Crystal record: CoPdPt2Ni4 (Pmmm)

CoPdPt2Ni4 was derived from MnFePt2Ni4 (Pmmm; itself made from Ni3Fe by substitution) by replacing Mn by Co, then replacing Fe by Pd.

VASP relaxed the cell in LDA, with PBE PAW potentials (Co, Ni, Pd, Pt), a 450 eV cutoff, Gaussian smearing of 0.1 eV. That geometry also served for all-electron PBEsol (FLEUR). A copy was also relaxed with the machine-learned potential SevenNet-l3i5 and TPSS (VASP).

Computing times, on virtual CPUs of a shared server
Method | k-points | One run
LDA (VASP) | 11×11×5 | not given
PBEsol (FLEUR) | 11×11×5 | 15 min on 4 CPUs
TPSS (VASP) | 11×11×5 | not given
SevenNet-l3i5 | n/a | under 1 s on 1 CPU
One run is the wall time to compute the 8-atom cell from scratch, at fixed geometry with those k-points, plus any analysis of its bands, orbitals and charges, which differs between methods.

The density of states is a broadened average over interpolated bands, and can be 20% or more from the value at the Fermi level itself. The spins were started parallel, and another order may lie lower.

The crystal is orthorhombic (Pmmm). Its primitive cell in extended XYZ format, in Å:
8
Lattice="-3.6542 0 0 0 -3.5482 0 0 0 7.3337" pbc="T T T"
Co 0 0 3.667
Pd 0 0 0
Ni 0 -1.774 5.4
Ni -1.827 -1.774 0
Ni 0 -1.774 1.934
Ni -1.827 -1.774 3.667
Pt -1.827 0 5.425
Pt -1.827 0 1.908

At 0 K, SevenNet-l3i5 finds it unstable, with imaginary vibration in a supercell of 32 atoms (down to 38i cm⁻¹).

Formation energy (eV/atom): LDA gives −0.036, SevenNet-l3i5 gives −0.074
Spin moment per atom (μB): LDA gives 0.59, TPSS gives 0.72, PBEsol gives 0.67
Volume per atom (Å³): LDA gives 11.89, SevenNet-l3i5 gives 12.70, TPSS gives 12.44
Bulk modulus (GPa): SevenNet-l3i5 gives 222
Density of states at E_F (states/eV per atom): LDA gives 1.49, TPSS gives 1.28, PBEsol gives 1.35

It has no band gap in LDA. In Quantum ESPRESSO, LDA gives a spin moment per atom of 0.65 μB.